Computed properties of Ba2LiInO4 (P4/mmm)

Ba2LiInO4 was derived from Ba2CuInO4 (P4/mmm) by replacing Cu by Li.

How was it computed?
Structure relaxed by PBEsol in the program VASP. Also run on that structure: G0W0@PBE (VASP). Relaxed separately: the machine-learned potential MACE-MPA-0.

Computing times, on virtual CPUs of a shared server
Method | k-points | One run
PBEsol (VASP) | 6×6×3 | 76 s on 1 CPU
HSE06 (VASP) | 3×3×2 | 7.1 min on 1 CPU
G0W0@PBE (VASP) | 3×3×1 | 5 min on 6 CPUs
MACE-MPA-0 | n/a | under 1 s on 1 CPU
One run is the wall time to compute the 8-atom cell from scratch, at fixed geometry with those k-points, plus any analysis of its bands, orbitals and charges, which differs between methods.

The G0W0@PBE k-mesh misses a band edge, which was reached by a step of 0.57 eV along the PBEsol bands. A static permittivity above about 25 can be sensitive to the pseudopotential for Ba. Programs then differ by 10 to 40%, and two that agree can share an error.

What does the calculation predict?
Property | PBEsol | G0W0@PBE | MACE-MPA-0
Band gap (eV) | 1.17 | 2.33 | n/a
Formation energy (eV/atom) | −2.106 | n/a | −2.134
Volume per atom (Å³) | 17.72 | n/a | 18.64
Mean static permittivity | 26.9 | n/a | n/a
Bulk modulus (GPa) | 75 | n/a | 66

In PBEsol the gap is indirect; the valence edge is mainly O p and In d; the conduction edge is mainly In s, O s and Ba s.

What is known of its stability?
At 0 K, PBEsol finds no imaginary vibration at the zone centre, though MACE-MPA-0 finds a vibration that is very soft or unstable.

Where are the atoms?
data_Ba2LiInO4
_symmetry_space_group_name_H-M 'P4/mmm'
_symmetry_Int_Tables_number 123
_cell_length_a 4.175
_cell_length_b 4.175
_cell_length_c 8.132
_cell_angle_alpha 90
_cell_angle_beta 90
_cell_angle_gamma 90
loop_
_atom_site_label
_atom_site_fract_x
_atom_site_fract_y
_atom_site_fract_z
O1 0 0.5 0
O2 0 0 0.283
Li1 0 0 0.5
In1 0 0 0
Ba1 0.5 0.5 0.2248